Computed properties of SnZn2Sb2Te6 (R3m)

This crystal was derived from SnGe2Sb2Te6 (R3m; itself made from Ge3Sb2Te6 by substitution) by replacing Ge by Zn.

Method
The geometry is from rev-vdW-DF2 (VASP, 500 eV cutoff) under symmetry constraints.

Computing times, on virtual CPUs of a shared server
Method | k-points | One run
rev-vdW-DF2 (VASP) | 8×8×8 | 3.9 min on 16 CPUs
One run is the wall time to compute the 11-atom cell from scratch, at fixed geometry with those k-points, plus any analysis of its bands, orbitals and charges, which differs between methods.

A machine-learned potential finds that this structure, once disturbed, distorts and gains at least 53 meV per atom. The density of states is a broadened average over interpolated bands, and can be 20% or more from the value at the Fermi level itself.

Structure
The crystal is trigonal, R3m (No. 160, hexagonal axes), with a = 4.336 Å, c = 64.386 Å. Its sites are Zn 3a (0, 0, 0.5480), 3a (0, 0, 0.2733); Sn 3a (0, 0, 0.3558); Sb 3a (0, 0, 0.0855), 3a (0, 0, 0.8134); Te 3a (0, 0, 0.4495), 3a (0, 0, 0.7254), 3a (0, 0, 0.8927), 3a (0, 0, 0.9976), 3a (0, 0, 0.1732), 3a (0, 0, 0.6166).

Properties
Property | rev-vdW-DF2
Formation energy (eV/atom) | −0.169
Volume per atom (Å³) | 31.77
Density of states within 0.4 eV of E_F (states/eV per atom) | 0.15

It has no band gap in rev-vdW-DF2, and the states at the Fermi level are mainly Te p and Sb p.